FeCoZnSi (F-43m)

The starting structure is that of Co2FeSi (Fm-3m), with 1/2 of the Co replaced by Zn in one ordered arrangement.

GPAW relaxed the cell in PBE, with GPAW's PBE PAW data sets, plane waves to 650 eV, Gaussian smearing of 0.1 eV. A copy was also relaxed with the machine-learned potential PET-OMat-S and SCAN (VASP).

Computing times, on virtual CPUs of a shared server
Method | k-points | One run
PBE (GPAW) | 11×11×11 | 91 s on 2 CPUs
SCAN (VASP) | 11×11×11 | not given
PET-OMat-S | n/a | under 1 s on 1 CPU
One run is the wall time to compute the 4-atom cell from scratch, at fixed geometry with those k-points, plus any analysis of its bands, orbitals and charges, which differs between methods.

A machine-learned potential finds that this structure, once disturbed, distorts and gains at least 96 meV per atom. The density of states is a broadened average over interpolated bands, and can be 20% or more from the value at the Fermi level itself. Bulk FeCoZnSi was computed with parallel spins. At its relaxed geometry under PBE, one antiparallel start ends about 35 meV per magnetic atom higher, and no other order was tried.

data_FeCoZnSi
_symmetry_space_group_name_H-M 'F-43m'
_symmetry_Int_Tables_number 216
_cell_length_a 5.786
_cell_length_b 5.786
_cell_length_c 5.786
_cell_angle_alpha 90
_cell_angle_beta 90
_cell_angle_gamma 90
loop_
_atom_site_label
_atom_site_fract_x
_atom_site_fract_y
_atom_site_fract_z
Si1 0 0 0.5
Fe1 0 0 0
Co1 0.25 0.25 0.75
Zn1 0.25 0.25 0.25

Property | PBE | PET-OMat-S | SCAN
Formation energy (eV/atom) | 0.030 | 0.012 | n/a
Spin moment per atom (μB) | 0.92 | n/a | 1.02
Volume per atom (Å³) | 12.11 | 12.06 | 11.71
Density of states at E_F (states/eV per atom) | 1.21 | n/a | 0.57
Highest phonon at Γ (cm⁻¹) | 277 | 272 | n/a

It has no band gap in PBE, and the states at the Fermi level are mainly Fe d and Co d.

At 0 K, PBE finds no imaginary vibration at the zone centre, though PET-OMat-S finds it unstable against strain. In PBE it is unstable against its elements.